Magnetic moments of GdCo3Ge2 (P-62m)

The starting structure is that of CeNi3Ga2 (P-62m), with Ce replaced by Gd, Ni replaced by Co, and Ga replaced by Ge.

Method
VASP relaxed the atoms and the lattice in PBE+U, with PBE PAW potentials (Co, Ge_d, Gd), a 520 eV cutoff, Gaussian smearing of 0.1 eV, U = 6 eV on Gd f and 4×4×7 k-points along the computed cell's own vectors. The spins are collinear and spin–orbit coupling is left out, so no moment has an orbital part. An atom's moment is the part within a sphere round it, so the atoms' moments needn't add up to the cell's. In a test, a search of spin orders like the one below ended with antiparallel spins for three in four known antiferromagnets, and with parallel ones for seven in eight ferromagnets.

Computing times, on virtual CPUs of a shared Intel Xeon server
Method | k-points | Work | Runs | Total CPU time
PBE+U (VASP) | 4×4×7 | 1 cell of 18 atoms, relaxed | 4 | 11 h
A total includes any relaxation, mostly from another method's geometry, and further runs for band edges, spin states, other properties or references, whose cells and meshes can differ.

The PBE+U formation energy is against the pure elements, each relaxed by the same method, and has no fitted corrections. In a test on known compounds, such values lay typically 0.05 eV per atom from measured enthalpies, and over 0.18 in one case of ten. It doesn't show whether the crystal is stable against other compounds.

Structure
The crystal is hexagonal, P-62m (No. 189), with a = 8.795 Å, c = 4.040 Å. These and the sites are of the conventional cell, and the computed one has 18 atoms.

Element | Site | Position | Spin moment in PBE+U (μB)
Co | 6j | 0.1612, 0.3830, 0 | −0.09
Co | 3g | 0, 0.7171, 1/2 | −0.06
Ge | 3f | 0, 0.5430, 0 | 0.00
Ge | 3g | 0, 0.2631, 1/2 | 0.00
Gd | 2d | 1/3, 2/3, 1/2 | 6.90
Gd | 1a | 0, 0, 0 | 6.90

Results
Property | Method and value
Net spin moment of the 18-atom cell | PBE+U gives 20.89 μB
Formation energy | PBE+U gives −0.407 eV/atom
Volume | PBE+U gives 15.04 Å³ per atom

In PBE+U the state given has parallel spins, and no gap or one of under 0.1 eV. Its spins started with sizes of 2.5 μB on Co and 7 μB on Gd. The crystal was first relaxed from a start with the spin of Gd opposed to those of the 3d metals, and two other patterns of signs were then tried at that geometry. The first state is the one given. The nearest other had antiparallel spins that don't cancel, with a net moment of 6.97 μB for this cell, and lay 1 meV per atom of Gd above it. So small a difference leaves the true order open. The relaxation kept the symmetry of the atoms and their starting spins. Any distortions of under 0.02 Å were then averaged out.